Trigonal TaWGe2 from first principles

TaWGe2 was built from TaWC2 (R-3m; itself made from TaC by substitution) by replacing C by Ge.

VASP relaxed the cell in PBE, with PBE PAW potentials (Ge_d, Ta_pv, W_sv), a 520 eV cutoff, Gaussian smearing of 0.1 eV. A copy was also relaxed with the machine-learned potential PET-OMAD-S.

Computing times, on virtual CPUs of a shared server
Method | k-points | One run
PBE (VASP) | 12×12×12 | 3 min on 1 CPU
r2SCAN (VASP) | 12×12×12 | 4.3 min on 4 CPUs
PET-OMAD-S | n/a | under 1 s on 1 CPU
One run is the wall time to compute the 4-atom cell from scratch, at fixed geometry with those k-points, plus any analysis of its bands, orbitals and charges, which differs between methods.

A machine-learned potential finds that this structure, once disturbed, distorts and gains at least 524 meV per atom. The density of states is a broadened average over interpolated bands, and can be 20% or more from the value at the Fermi level itself. The Fermi velocity is from interpolated bands, which at times puts it 10 to 20% too low.

The crystal is trigonal (R-3m). Its primitive cell in POSCAR format:
TaWGe2
1.0
0 -3.2028 -1.8491
0 3.2028 -1.8491
5.964 1.0676 1.8491
Ge Ta W
2 1 1
Direct
0.5049 0.2524 0.7573
0.4951 0.7476 0.2427
0 0.5 0.5
0 0 0

At 0 K, PET-OMAD-S finds it unstable, with imaginary vibration at the zone centre (down to 58i cm⁻¹). In PBE it is unstable against its elements.

Formation energy (eV/atom): PBE gives 0.500, PET-OMAD-S gives 0.416
Volume per atom (Å³): PBE gives 17.66, PET-OMAD-S gives 17.01
Bulk modulus (GPa): PET-OMAD-S gives 173
Density of states at E_F (states/eV per atom): PBE gives 0.85
Mean Fermi velocity (10⁵ m/s): PBE gives 3.8

It has no band gap in PBE, and the states at the Fermi level are mainly W d and Ta d.